Relaxed structures: Pb5SnS5Te

In Pb5SnS5Te, every Pb atom was replaced by Ge or Cd. Each began in the structure of Pb5SnS5Te, and the atoms and the lattice relaxed within its symmetry.

Pb5SnS5Te (P3m1), relaxed in TM (VASP):
{"group": "P3m1", "cell": {"a": 4.114, "c": 22.401}, "sites": [["Pb", "1a", 0, 0, 0.0176], ["Pb", "1a", 0, 0, 0.1808], ["Pb", "1a", 0, 0, 0.3439], ["Pb", "1a", 0, 0, 0.6907], ["Pb", "1a", 0, 0, 0.8542], ["S", "1b", "1/3", "2/3", 0.2562], ["S", "1b", "1/3", "2/3", 0.9293], ["S", "1c", "2/3", "1/3", 0.0928], ["S", "1c", "2/3", "1/3", 0.42], ["S", "1c", "2/3", "1/3", 0.7658], ["Sn", "1a", 0, 0, 0.5022], ["Te", "1b", "1/3", "2/3", 0.5882]]}

Pb5SnS5Te (P3m1), relaxed in HISS (our DFT code):
{"group": "P3m1", "cell": {"a": 4.13, "c": 23.49}, "sites": [["Pb", "1a", 0, 0, 0.0238], ["Pb", "1a", 0, 0, 0.1871], ["Pb", "1a", 0, 0, 0.3505], ["Pb", "1a", 0, 0, 0.6975], ["Pb", "1a", 0, 0, 0.8605], ["S", "1b", "1/3", "2/3", 0.2487], ["S", "1b", "1/3", "2/3", 0.922], ["S", "1c", "2/3", "1/3", 0.0853], ["S", "1c", "2/3", "1/3", 0.4121], ["S", "1c", "2/3", "1/3", 0.7588], ["Sn", "1a", 0, 0, 0.5101], ["Te", "1b", "1/3", "2/3", 0.5852]]}

Pb5SnS5Te (P3m1), relaxed in HSE06 (our DFT code):
{"group": "P3m1", "cell": {"a": 4.155, "c": 23.334}, "sites": [["Pb", "1a", 0, 0, 0.0231], ["Pb", "1a", 0, 0, 0.1866], ["Pb", "1a", 0, 0, 0.3501], ["Pb", "1a", 0, 0, 0.6965], ["Pb", "1a", 0, 0, 0.8596], ["S", "1b", "1/3", "2/3", 0.2497], ["S", "1b", "1/3", "2/3", 0.9227], ["S", "1c", "2/3", "1/3", 0.0862], ["S", "1c", "2/3", "1/3", 0.4133], ["S", "1c", "2/3", "1/3", 0.7593], ["Sn", "1a", 0, 0, 0.5089], ["Te", "1b", "1/3", "2/3", 0.5855]]}

Pb5SnS5Te (P3m1), relaxed in optB88-vdW (CP2K):
{"group": "P3m1", "cell": {"a": 4.209, "c": 23.597}, "sites": [["Pb", "1a", 0, 0, 0.0226], ["Pb", "1a", 0, 0, 0.1855], ["Pb", "1a", 0, 0, 0.3485], ["Pb", "1a", 0, 0, 0.6968], ["Pb", "1a", 0, 0, 0.8596], ["S", "1b", "1/3", "2/3", 0.2497], ["S", "1b", "1/3", "2/3", 0.9237], ["S", "1c", "2/3", "1/3", 0.0867], ["S", "1c", "2/3", "1/3", 0.4129], ["S", "1c", "2/3", "1/3", 0.7608], ["Sn", "1a", 0, 0, 0.5084], ["Te", "1b", "1/3", "2/3", 0.5863]]}

Ge5SnS5Te (P3m1), relaxed in r2SCAN (our DFT code) (doubtful: it relaxed to a cell whose proportions differ from the given one's by over 8%):
{"group": "P3m1", "cell": {"a": 3.654, "c": 26.817}, "sites": [["Ge", "1a", 0, 0, 0.0291], ["Ge", "1a", 0, 0, 0.1885], ["Ge", "1a", 0, 0, 0.3476], ["Ge", "1a", 0, 0, 0.7095], ["Ge", "1a", 0, 0, 0.8695], ["S", "1b", "1/3", "2/3", 0.2366], ["S", "1b", "1/3", "2/3", 0.9175], ["S", "1c", "2/3", "1/3", 0.0771], ["S", "1c", "2/3", "1/3", 0.3956], ["S", "1c", "2/3", "1/3", 0.757], ["Sn", "1a", 0, 0, 0.521], ["Te", "1b", "1/3", "2/3", 0.5925]]}

Cd5SnS5Te (P3m1), unstable to distortion according to a learned potential, relaxed in PBEsol (our DFT code):
{"group": "P3m1", "cell": {"a": 3.911, "c": 19.735}, "sites": [["Cd", "1a", 0, 0, 0.0153], ["Cd", "1a", 0, 0, 0.173], ["Cd", "1a", 0, 0, 0.3308], ["Cd", "1a", 0, 0, 0.6995], ["Cd", "1a", 0, 0, 0.8576], ["S", "1b", "1/3", "2/3", 0.2509], ["S", "1b", "1/3", "2/3", 0.9346], ["S", "1c", "2/3", "1/3", 0.0927], ["S", "1c", "2/3", "1/3", 0.4078], ["S", "1c", "2/3", "1/3", 0.7762], ["Sn", "1a", 0, 0, 0.4999], ["Te", "1b", "1/3", "2/3", 0.6031]]}

Cd5SnS5Te (P3m1), unstable to distortion according to a learned potential, relaxed in r2SCAN (our DFT code):
{"group": "P3m1", "cell": {"a": 3.949, "c": 19.992}, "sites": [["Cd", "1a", 0, 0, 0.0155], ["Cd", "1a", 0, 0, 0.1735], ["Cd", "1a", 0, 0, 0.3315], ["Cd", "1a", 0, 0, 0.6991], ["Cd", "1a", 0, 0, 0.8575], ["S", "1b", "1/3", "2/3", 0.2508], ["S", "1b", "1/3", "2/3", 0.9343], ["S", "1c", "2/3", "1/3", 0.0925], ["S", "1c", "2/3", "1/3", 0.4078], ["S", "1c", "2/3", "1/3", 0.7759], ["Sn", "1a", 0, 0, 0.5004], ["Te", "1b", "1/3", "2/3", 0.603]]}

Cd5SnS5Te (P3m1), unstable to distortion according to a learned potential, relaxed in TM (VASP):
{"group": "P3m1", "cell": {"a": 3.921, "c": 19.894}, "sites": [["Cd", "1a", 0, 0, 0.015], ["Cd", "1a", 0, 0, 0.173], ["Cd", "1a", 0, 0, 0.3312], ["Cd", "1a", 0, 0, 0.6986], ["Cd", "1a", 0, 0, 0.8569], ["S", "1b", "1/3", "2/3", 0.2512], ["S", "1b", "1/3", "2/3", 0.9345], ["S", "1c", "2/3", "1/3", 0.0928], ["S", "1c", "2/3", "1/3", 0.4085], ["S", "1c", "2/3", "1/3", 0.7761], ["Sn", "1a", 0, 0, 0.5005], ["Te", "1b", "1/3", "2/3", 0.6032]]}

Cd5SnS5Te (P3m1), unstable to distortion according to a learned potential, relaxed in HISS (our DFT code):
{"group": "P3m1", "cell": {"a": 3.93, "c": 19.949}, "sites": [["Cd", "1a", 0, 0, 0.0162], ["Cd", "1a", 0, 0, 0.1743], ["Cd", "1a", 0, 0, 0.3324], ["Cd", "1a", 0, 0, 0.6997], ["Cd", "1a", 0, 0, 0.8582], ["S", "1b", "1/3", "2/3", 0.2498], ["S", "1b", "1/3", "2/3", 0.9335], ["S", "1c", "2/3", "1/3", 0.0916], ["S", "1c", "2/3", "1/3", 0.4069], ["S", "1c", "2/3", "1/3", 0.7752], ["Sn", "1a", 0, 0, 0.501], ["Te", "1b", "1/3", "2/3", 0.6028]]}

Cd5SnS5Te (P3m1), unstable to distortion according to a learned potential, relaxed in HSE06 (our DFT code):
{"group": "P3m1", "cell": {"a": 3.946, "c": 20.001}, "sites": [["Cd", "1a", 0, 0, 0.0158], ["Cd", "1a", 0, 0, 0.1739], ["Cd", "1a", 0, 0, 0.3321], ["Cd", "1a", 0, 0, 0.6991], ["Cd", "1a", 0, 0, 0.8577], ["S", "1b", "1/3", "2/3", 0.2505], ["S", "1b", "1/3", "2/3", 0.9338], ["S", "1c", "2/3", "1/3", 0.0921], ["S", "1c", "2/3", "1/3", 0.4077], ["S", "1c", "2/3", "1/3", 0.7753], ["Sn", "1a", 0, 0, 0.5007], ["Te", "1b", "1/3", "2/3", 0.6028]]}

Cd5SnS5Te (P3m1), unstable to distortion according to a learned potential, relaxed in optB88-vdW (CP2K):
{"group": "P3m1", "cell": {"a": 4.014, "c": 20.293}, "sites": [["Cd", "1a", 0, 0, 0.0161], ["Cd", "1a", 0, 0, 0.1738], ["Cd", "1a", 0, 0, 0.3314], ["Cd", "1a", 0, 0, 0.7004], ["Cd", "1a", 0, 0, 0.8585], ["S", "1b", "1/3", "2/3", 0.2497], ["S", "1b", "1/3", "2/3", 0.9337], ["S", "1c", "2/3", "1/3", 0.0917], ["S", "1c", "2/3", "1/3", 0.4061], ["S", "1c", "2/3", "1/3", 0.7757], ["Sn", "1a", 0, 0, 0.5009], ["Te", "1b", "1/3", "2/3", 0.6037]]}

Cd5SnS5Te (P3m1), held on the lattice of Pb5SnS5Te, relaxed in TM (VASP):
{"group": "P3m1", "cell": {"a": 4.114, "c": 22.447}, "sites": [["Cd", "1a", 0, 0, 0.0332], ["Cd", "1a", 0, 0, 0.1907], ["Cd", "1a", 0, 0, 0.3484], ["Cd", "1a", 0, 0, 0.7178], ["Cd", "1a", 0, 0, 0.8758], ["S", "1b", "1/3", "2/3", 0.2296], ["S", "1b", "1/3", "2/3", 0.9145], ["S", "1c", "2/3", "1/3", 0.072], ["S", "1c", "2/3", "1/3", 0.3863], ["S", "1c", "2/3", "1/3", 0.7574], ["Sn", "1a", 0, 0, 0.518], ["Te", "1b", "1/3", "2/3", 0.5979]]}

Cd5SnS5Te (P3m1), held on the lattice of Pb5SnS5Te, relaxed in HSE06 (our DFT code):
{"group": "P3m1", "cell": {"a": 4.154, "c": 23.332}, "sites": [["Cd", "1a", 0, 0, 0.0416], ["Cd", "1a", 0, 0, 0.2032], ["Cd", "1a", 0, 0, 0.3644], ["Cd", "1a", 0, 0, 0.7181], ["Cd", "1a", 0, 0, 0.8801], ["S", "1b", "1/3", "2/3", 0.2268], ["S", "1b", "1/3", "2/3", 0.9035], ["S", "1c", "2/3", "1/3", 0.0651], ["S", "1c", "2/3", "1/3", 0.387], ["S", "1c", "2/3", "1/3", 0.7429], ["Sn", "1a", 0, 0, 0.5183], ["Te", "1b", "1/3", "2/3", 0.5906]]}
